Relaxed structures: CoZnTe2

Biaxial strain was applied to CoZnTe2 in the (001) plane. Positive strain is tensile. The atoms and the rest of the lattice relaxed, so that the only stress is the imposed one.

CoZnTe2 (P-4m2), -1.5% biaxial strain in the (001) plane, spin-polarized, relaxed in PBEsol:
{"group": "P-4m2", "cell": {"a": 4.099, "c": 5.996}, "sites": [["Co", "1a", 0, 0, 0], ["Te", "2g", 0, 0.5, 0.7677], ["Zn", "1c", 0.5, 0.5, 0.5]]}

CoZnTe2 (P-4m2), +1.5% biaxial strain in the (001) plane, spin-polarized, relaxed in PBEsol:
{"group": "P-4m2", "cell": {"a": 4.224, "c": 5.772}, "sites": [["Co", "1a", 0, 0, 0], ["Te", "2g", 0, 0.5, 0.7689], ["Zn", "1c", 0.5, 0.5, 0.5]]}

CoZnTe2 (P-4m2), +3% biaxial strain in the (001) plane, spin-polarized, relaxed in PBEsol:
{"group": "P-4m2", "cell": {"a": 4.286, "c": 5.653}, "sites": [["Co", "1a", 0, 0, 0], ["Te", "2g", 0, 0.5, 0.7699], ["Zn", "1c", 0.5, 0.5, 0.5]]}

CoZnTe2 (P-4m2), +3% biaxial strain in the (001) plane, other dimensions held, spin-polarized, relaxed in PBEsol:
{"group": "P-4m2", "cell": {"a": 4.286, "c": 5.886}, "sites": [["Co", "1a", 0, 0, 0], ["Te", "2g", 0, 0.5, 0.7683], ["Zn", "1c", 0.5, 0.5, 0.5]]}
